TiNbMo2 (Pm)

The starting structure is that of Mo (Im-3m), with 1/4 of the Mo replaced by Ti and 1/4 of the Mo replaced by Nb in one ordered arrangement.

How was it computed?
Our DFT code relaxed the cell in r2SCAN, with our DFT code's soft PAW datasets, plane waves to 500 eV, Gaussian smearing of 0.1 eV. A copy was also relaxed with PBEsol (our DFT code).

Computing times, on virtual CPUs of a shared AMD EPYC server
Method | k-points | One run
r2SCAN (our DFT code) | 13×8×7 | 1.8 min on 1 CPU
PBEsol (our DFT code) | 13×8×7 | 54 s on 1 CPU
revTPSS (VASP) | 13×8×7 | not given
OFR2 (VASP) | 13×8×7 | not given
HSE06 (our DFT code) | 11×7×6 | 2 min on 2 CPUs
One run is the wall time to compute the 4-atom cell from scratch, at fixed geometry with those k-points, plus any analysis of its bands, orbitals and charges, which differs between methods.

The plasma energy is the unscreened one, from the bands' slopes on the Fermi surface, which was sampled on a fine grid of its own, and not on the k-mesh. It is not the plasmon's energy, which is shifted by transitions between bands. Among metals that have been measured, Drude fits to optical data mostly come within 10% of such values for simple and noble metals. They are up to about 40% lower for transition metals and their compounds, and lower still for strongly correlated ones. The mean over directions is a root mean square. The resistivity is only the part that phonons cause in a perfect, ordered crystal, by the Boltzmann equation with harmonic phonons and no thermal expansion. In tests, half of 74 compounds measured 1.1 to 2 times r2SCAN's value, or 1.2 to 2.1 times PBEsol's, in part from their defects. A quarter measured more, carbides often several times as much, and a few about a third less than was computed. The mean over directions is the inverse of the mean conductivity, and is near a polycrystal's value.

What does the calculation predict?
Formation energy (eV/atom): r2SCAN gives −0.079, PBEsol gives −0.087
Volume per atom (Å³): r2SCAN gives 16.29, PBEsol gives 15.89
Resistivity from phonons at 300 K (mean over directions), in μΩ cm: r2SCAN gives 18.2, PBEsol gives 15.7
Drude plasma energy (mean over directions), in eV: r2SCAN gives 6.27, PBEsol gives 6.45

It has no band gap in r2SCAN, and the states at the Fermi level are mainly Mo d and Ti d. It has none in HSE06 either.

What is known of its stability?
At 0 K, r2SCAN finds no imaginary vibration in a supercell of 120 atoms.

Where are the atoms?
The crystal is monoclinic, Pm (No. 6), with a = 2.826 Å, b = 4.502 Å, c = 5.228 Å, β = 101.5°. Its sites are Ti 1a (0.990, 0, 0.004); Nb 1b (0.266, 1/2, 0.750); Mo 1a (0.507, 0, 0.494), 1b (0.737, 1/2, 0.252).